Relaxed structures: ScGe3O6H3

In ScGe3O6H3, every Sc atom was replaced by Y, In or Lu. Each began in the structure of ScGe3O6H3, and the atoms and the lattice relaxed within its symmetry.

YGe3O6H3 (R3m), unstable to distortion according to a learned potential, relaxed in PBEsol (VASP):
{"group": "R3m", "cell": {"a": 11.707, "c": 4.615}, "sites": [["Ge", "9b", 0.0124, 0.5062, 0.1335], ["H", "9b", 0.2032, 0.4064, 0.9685], ["O", "9b", 0.0879, 0.1759, 0.6642], ["O", "9b", 0.221, 0.1105, 0.1053], ["Y", "3a", 0, 0, 0.9314]]}

InGe3O6H3 (R3m), unstable to distortion according to a learned potential, relaxed in PBEsol (VASP):
{"group": "R3m", "cell": {"a": 11.39, "c": 4.782}, "sites": [["Ge", "9b", 0.0016, 0.5008, 0.1419], ["H", "9b", 0.2216, 0.4433, 0.9707], ["In", "3a", 0, 0, 0.9016], ["O", "9b", 0.0912, 0.1823, 0.6657], ["O", "9b", 0.2011, 0.1006, 0.103]]}

LuGe3O6H3 (R3m), unstable to distortion according to a learned potential, relaxed in PBEsol (VASP):
{"group": "R3m", "cell": {"a": 11.57, "c": 4.683}, "sites": [["Ge", "9b", 0.0096, 0.5048, 0.1367], ["H", "9b", 0.2067, 0.4134, 0.9662], ["Lu", "3a", 0, 0, 0.9175], ["O", "9b", 0.089, 0.1779, 0.6686], ["O", "9b", 0.2154, 0.1077, 0.1046]]}

YGe3O6H3 (R3m), held on the lattice of ScGe3O6H3, relaxed in r2SCAN (VASP):
{"group": "R3m", "cell": {"a": 11.32, "c": 4.951}, "sites": [["Ge", "9b", 0.0125, 0.5063, 0.1432], ["H", "9b", 0.1989, 0.3978, 0.9439], ["O", "9b", 0.089, 0.178, 0.6778], ["O", "9b", 0.2211, 0.1105, 0.1053], ["Y", "3a", 0, 0, 0.9352]]}

YGe3O6H3 (R3m), held on the lattice of ScGe3O6H3, relaxed in PBEsol (VASP):
{"group": "R3m", "cell": {"a": 11.251, "c": 4.777}, "sites": [["Ge", "9b", 0.011, 0.5055, 0.132], ["H", "9b", 0.1978, 0.3955, 0.9567], ["O", "9b", 0.0881, 0.1762, 0.6694], ["O", "9b", 0.2217, 0.1108, 0.1095], ["Y", "3a", 0, 0, 0.943]]}
